Relaxed structures: Cd3SSe2

In Cd3SSe2, a fraction x of the Cd atoms was replaced by Hg. Every composition used one cell of 12 atoms with 6 of these sites, and the atoms and the lattice relaxed.

Cd3SSe2 (Cc), relaxed in GAM (VASP):
{"group": "Cc", "cell": {"a": 7.603, "b": 13.174, "c": 7.597, "beta": 109.44}, "sites": [["Cd", "4a", 0.0006, 0.0775, 0.9989], ["Cd", "4a", 0.4829, 0.0835, 0.4886], ["Cd", "4a", 0.4979, 0.2569, 0.9886], ["S", "4a", 0.1186, 0.0814, 0.3654], ["Se", "4a", 0.1187, 0.2481, 0.868], ["Se", "4a", 0.1195, 0.416, 0.3683]]}

Cd3SSe2 (Cc), relaxed in M06-SX (VASP):
{"group": "Cc", "cell": {"a": 7.389, "b": 12.81, "c": 7.386, "beta": 109.43}, "sites": [["Cd", "4a", 0.4847, 0.0835, 0.4875], ["Cd", "4a", 0.4972, 0.2562, 0.9884], ["Cd", "4a", 0.4996, 0.4218, 0.5003], ["S", "4a", 0.1189, 0.0813, 0.3668], ["Se", "4a", 0.1183, 0.2478, 0.8677], ["Se", "4a", 0.1195, 0.4158, 0.3673]]}

Cd3SSe2 (Cc), relaxed in optB88-vdW (SIESTA):
{"group": "Cc", "cell": {"a": 7.471, "b": 12.945, "c": 7.467, "beta": 109.43}, "sites": [["Cd", "4a", 0.0005, 0.0779, 0.0006], ["Cd", "4a", 0.4836, 0.0834, 0.4876], ["Cd", "4a", 0.4973, 0.2564, 0.9881], ["S", "4a", 0.1188, 0.0813, 0.3666], ["Se", "4a", 0.1182, 0.248, 0.8676], ["Se", "4a", 0.1198, 0.4158, 0.3675]]}

Cd2HgSSe2 (P1), relaxed in PBEsol (our DFT code):
12
Lattice="3.6808 -6.3778 -0.0009 3.68 6.3774 -0.0022 -2.4505 -0.0006 6.9418" pbc="T T T"
Hg 3.762 -1.053 0.081
Cd 3.661 3.275 0.083
Se 2.479 -3.225 0.901
S 6.17 -1.035 0.931
Se 2.463 1.092 0.932
Hg 2.456 -3.282 3.546
Cd 2.452 5.38 3.463
Cd 2.548 1.066 3.561
Se 1.248 -1.067 4.375
S 4.929 1.017 4.401
Se 1.278 3.214 4.399
Cd 1.231 -5.388 6.936

Cd3Hg3S2Se4 (P1), relaxed in GAM (VASP):
12
Lattice="3.8286 -6.6363 0 3.8286 6.6363 0.0021 -2.5442 0.0011 7.2113" pbc="T T T"
Hg 3.91 -1.098 0.089
Hg 3.822 3.404 0.106
Se 2.603 -3.369 0.951
S 6.415 -1.055 0.98
Se 2.543 1.12 0.968
Cd 2.547 5.613 3.597
Hg 2.566 -3.395 3.708
Cd 2.661 1.105 3.694
Se 1.293 -1.098 4.547
S 5.121 1.055 4.568
Se 1.345 3.346 4.56
Cd 1.272 -5.621 7.178

Cd3Hg3S2Se4 (P1), relaxed in HSE06 (our DFT code):
12
Lattice="3.7207 -6.4431 0.0009 3.7186 6.4419 0.0011 -2.4718 0.0005 7.0121" pbc="T T T"
Hg 3.798 -1.07 0.086
Hg 3.709 3.3 0.085
Se 2.518 -3.257 0.925
S 6.227 -1.039 0.941
Se 2.488 1.086 0.942
Cd 2.482 5.436 3.502
Hg 2.482 -3.299 3.592
Cd 2.579 1.073 3.599
Se 1.262 -1.077 4.43
S 4.986 1.036 4.444
Se 1.288 3.245 4.431
Cd 1.25 -5.441 7.002

Cd3Hg3S2Se4 (P1), relaxed in M06-SX (VASP):
12
Lattice="3.7144 -6.4395 0.0006 3.7119 6.4381 0.0016 -2.4672 0.001 6.9995" pbc="T T T"
Hg 3.78 -1.063 0.089
Hg 3.7 3.315 0.088
Se 2.518 -3.262 0.918
S 6.216 -1.023 0.944
Se 2.477 1.096 0.944
Cd 2.485 5.428 3.496
Hg 2.48 -3.312 3.59
Cd 2.569 1.068 3.594
Se 1.261 -1.078 4.415
S 4.973 1.02 4.437
Se 1.296 3.242 4.418
Cd 1.253 -5.434 6.986

Cd3Hg3S2Se4 (P1), relaxed in optB88-vdW (SIESTA):
12
Lattice="3.7507 -6.5077 -0.0027 3.7536 6.5094 0.0067 -2.4915 0.0045 7.0692" pbc="T T T"
Hg 3.854 -1.011 0.08
Hg 3.754 3.402 0.086
Se 2.563 -3.255 0.909
S 6.294 -0.998 0.975
Se 2.512 1.151 0.958
Cd 2.506 5.466 3.547
Hg 2.479 -3.421 3.598
Cd 2.582 1.052 3.635
Se 1.274 -1.133 4.453
S 5.003 0.991 4.502
Se 1.292 3.254 4.46
Cd 1.271 -5.466 7.066

CdHg5S2Se4 (P1), relaxed in HSE06 (our DFT code):
12
Lattice="3.7238 -6.4422 -0.001 3.7279 6.4446 -0.0053 -2.4836 -0.0031 7.0228" pbc="T T T"
Hg 3.806 -1.066 0.084
Hg 3.734 3.312 0.073
Se 2.521 -3.249 0.932
S 6.232 -1.047 0.936
Se 2.509 1.093 0.932
Cd 2.484 5.437 3.495
Hg 2.476 -3.306 3.602
Hg 2.558 1.067 3.606
Se 1.247 -1.091 4.439
S 4.994 1.035 4.435
Se 1.279 3.256 4.433
Hg 1.25 -5.442 7.015

Hg3SSe2 (Cc), relaxed in GAM (VASP):
{"group": "Cc", "cell": {"a": 7.709, "b": 13.365, "c": 7.702, "beta": 109.4}, "sites": [["Hg", "4a", 0, 0.0779, 0], ["Hg", "4a", 0.4835, 0.0829, 0.487], ["Hg", "4a", 0.4978, 0.257, 0.989], ["S", "4a", 0.1188, 0.0812, 0.3665], ["Se", "4a", 0.1187, 0.2481, 0.8681], ["Se", "4a", 0.1194, 0.4156, 0.3672]]}

Hg3SSe2 (Cc), relaxed in HSE06 (our DFT code):
{"group": "Cc", "cell": {"a": 7.454, "b": 12.966, "c": 7.43, "beta": 109.05}, "sites": [["Hg", "4a", 0.4843, 0.0833, 0.4874], ["Hg", "4a", 0.4967, 0.2564, 0.988], ["Hg", "4a", 0.4996, 0.4217, 0.5], ["S", "4a", 0.1193, 0.0814, 0.367], ["Se", "4a", 0.1186, 0.2482, 0.8678], ["Se", "4a", 0.1198, 0.4157, 0.3677]]}

Hg3SSe2 (Cc), relaxed in M06-SX (VASP):
{"group": "Cc", "cell": {"a": 7.468, "b": 12.965, "c": 7.443, "beta": 109.46}, "sites": [["Hg", "4a", 0.4863, 0.0825, 0.4878], ["Hg", "4a", 0.495, 0.4223, 0.4983], ["Hg", "4a", 0.4989, 0.2601, 0.9929], ["S", "4a", 0.12, 0.0802, 0.3636], ["Se", "4a", 0.1176, 0.4139, 0.3663], ["Se", "4a", 0.1204, 0.2481, 0.8691]]}

Hg3SSe2 (Cc), relaxed in optB88-vdW (SIESTA):
{"group": "Cc", "cell": {"a": 7.531, "b": 13.086, "c": 7.522, "beta": 109.32}, "sites": [["Hg", "4a", 0.4855, 0.0819, 0.4852], ["Hg", "4a", 0.4964, 0.2585, 0.988], ["Hg", "4a", 0.4994, 0.4219, 0.5027], ["S", "4a", 0.1198, 0.08, 0.3677], ["Se", "4a", 0.1175, 0.2479, 0.8679], ["Se", "4a", 0.1196, 0.4139, 0.3664]]}
